Crystal record: Ta2CrRu (P4/mmm)

The starting structure is a calculated one from the Open Quantum Materials Database.

Method
We optimised the atoms and lattice with plane-wave r2SCAN in our DFT code, keeping the symmetry. For comparison we relaxed it with the hybrid HSE06 (our DFT code) and PBEsol (our DFT code).

Computing times, on virtual CPUs of a shared AMD EPYC server
Method | k-points | One run
r2SCAN (our DFT code) | 13×13×6 | 36 s on 1 CPU
r2SCAN (VASP) | 13×13×6 | not given
PBEsol (our DFT code) | 13×13×6 | 23 s on 1 CPU
r2SCAN+SOC (VASP) | 13×13×6 | not given
SCAN (VASP) | 13×13×6 | not given
HSE06 (our DFT code) | 11×11×5 | 32 s on 4 CPUs
HISS (our DFT code) | 11×11×5 | 32 s on 4 CPUs
RPA@r2SCAN (VASP) | n/a | not given
PBEsol+DMFT (w2dynamics) | 18×18×8 | not given
One run is the wall time to compute the 4-atom cell from scratch, at fixed geometry with those k-points, plus any analysis of its bands, orbitals and charges, which differs between methods. The RPA's time for a cell covers about twenty starts of its program, on the primitive cell and several k-meshes, which count as one run. DMFT's k-points and times are for primitive cells, which can have fewer atoms, and one run covers its bands and all the iterations of its loop.

The properties listed below are for a state with no moment on Cr. HSE06 tends to make a metal's bands too wide and its moments too large, so a GGA is often nearer to measurement. The density of states is a broadened average over interpolated bands, and can be 20% or more from the value at the Fermi level itself.

Structure
The crystal is tetragonal (P4/mmm). Its primitive cell in extended XYZ format, in Å:
4
Lattice="3.1089 0 0 0 3.1089 0 0 0 6.2573" pbc="T T T"
Cr 1.554 1.554 0
Ru 1.554 1.554 3.129
Ta 0 0 1.501
Ta 0 0 4.756

Properties
Property | Method and value
Formation energy (eV/atom) | r2SCAN gives −0.285, HSE06 gives −0.249, PBEsol gives −0.280
Volume per atom (Å³) | r2SCAN gives 15.12, HSE06 gives 15.04, PBEsol gives 14.86
Bulk modulus (GPa) | HSE06 gives 265, PBEsol gives 262
Density of states at E_F (states/eV per atom) | r2SCAN gives 0.31, HSE06 gives 0.20, PBEsol gives 0.39
Shear modulus (GPa) | HSE06 gives 128, PBEsol gives 105
Debye temperature from elasticity (K) | HSE06 gives 405, PBEsol gives 367

It has no band gap in r2SCAN, and the states at the Fermi level are mainly Cr d and Ta d. It has none in HSE06 or HISS either. The machine-learned potential SevenNet-0 disagrees on the shear modulus, giving 50 GPa. Dynamical mean-field theory (PBEsol+DMFT in w2dynamics; U = 4.5 eV and J = 0.7 eV on Cr d; U = 4.7 eV and J = 0.62 eV on Ru d) describes the paramagnet at 600 K. Such results depend on U and J. The paramagnet is a Fermi liquid. It has a mass enhancement of 1.1 and no large unscreened d moment.

Stability
At 0 K, r2SCAN finds no imaginary vibration at the zone centre. The RPA's numerical error is about 5 meV per atom in a crystal with a clear gap and 15 in one without, or at times three times that, so it doesn't resolve smaller differences. Its formation energies count from magnetic elements whose own energies can be 0.1 to 0.2 eV per atom off. In RPA@r2SCAN (VASP), at the r2SCAN geometry, this crystal's formation energy from the elements is −0.311 eV/atom.